Relaxed structures: SnCd3Se2Te2

A uniaxial stress strained SnCd3Se2Te2 along [110]. Positive strain is tensile. The atoms and the rest of the lattice relaxed, so that the only stress is the imposed one.

SnCd3Se2Te2 (P4mm), -1.6% uniaxial strain along [110], relaxed in rev-vdW-DF2 (VASP):
{"group": "Cmm2", "cell": {"a": 5.879, "b": 5.998, "c": 11.98}, "sites": [["Cd", "2a", 0, 0, 0.1285], ["Cd", "2a", 0, 0, 0.6145], ["Cd", "2b", 0, 0.5, 0.885], ["Se", "2a", 0, 0, 0.3671], ["Se", "2b", 0, 0.5, 0.1274], ["Sn", "2b", 0, 0.5, 0.3636], ["Te", "2a", 0, 0, 0.8843], ["Te", "2b", 0, 0.5, 0.6297]]}

SnCd3Se2Te2 (P4mm), -0.8% uniaxial strain along [110], relaxed in rev-vdW-DF2 (VASP):
{"group": "Cmm2", "cell": {"a": 5.927, "b": 5.987, "c": 11.954}, "sites": [["Cd", "2a", 0, 0, 0.1286], ["Cd", "2a", 0, 0, 0.6151], ["Cd", "2b", 0, 0.5, 0.885], ["Se", "2a", 0, 0, 0.3671], ["Se", "2b", 0, 0.5, 0.1269], ["Sn", "2b", 0, 0.5, 0.3635], ["Te", "2a", 0, 0, 0.884], ["Te", "2b", 0, 0.5, 0.6297]]}

SnCd3Se2Te2 (P4mm), +0.8% uniaxial strain along [110], relaxed in rev-vdW-DF2 (VASP):
{"group": "Cmm2", "cell": {"a": 5.963, "b": 6.022, "c": 11.908}, "sites": [["Cd", "2a", 0, 0, 0.3842], ["Cd", "2a", 0, 0, 0.8712], ["Cd", "2b", 0, 0.5, 0.115], ["Se", "2a", 0, 0, 0.6328], ["Se", "2b", 0, 0.5, 0.8737], ["Sn", "2b", 0, 0.5, 0.6366], ["Te", "2a", 0, 0, 0.1163], ["Te", "2b", 0, 0.5, 0.3703]]}

SnCd3Se2Te2 (P4mm), +1.6% uniaxial strain along [110], relaxed in rev-vdW-DF2 (VASP):
{"group": "Cmm2", "cell": {"a": 5.952, "b": 6.07, "c": 11.887}, "sites": [["Cd", "2a", 0, 0, 0.3839], ["Cd", "2a", 0, 0, 0.8712], ["Cd", "2b", 0, 0.5, 0.115], ["Se", "2a", 0, 0, 0.6327], ["Se", "2b", 0, 0.5, 0.874], ["Sn", "2b", 0, 0.5, 0.6366], ["Te", "2a", 0, 0, 0.1165], ["Te", "2b", 0, 0.5, 0.3702]]}

SnCd3Se2Te2 (P4mm), +1.6% uniaxial strain along [110], other dimensions held, relaxed in rev-vdW-DF2 (VASP):
{"group": "Cmm2", "cell": {"a": 5.975, "b": 6.07, "c": 11.93}, "sites": [["Cd", "2a", 0, 0, 0.3844], ["Cd", "2a", 0, 0, 0.8711], ["Cd", "2b", 0, 0.5, 0.115], ["Se", "2a", 0, 0, 0.633], ["Se", "2b", 0, 0.5, 0.8737], ["Sn", "2b", 0, 0.5, 0.637], ["Te", "2a", 0, 0, 0.1159], ["Te", "2b", 0, 0.5, 0.37]]}
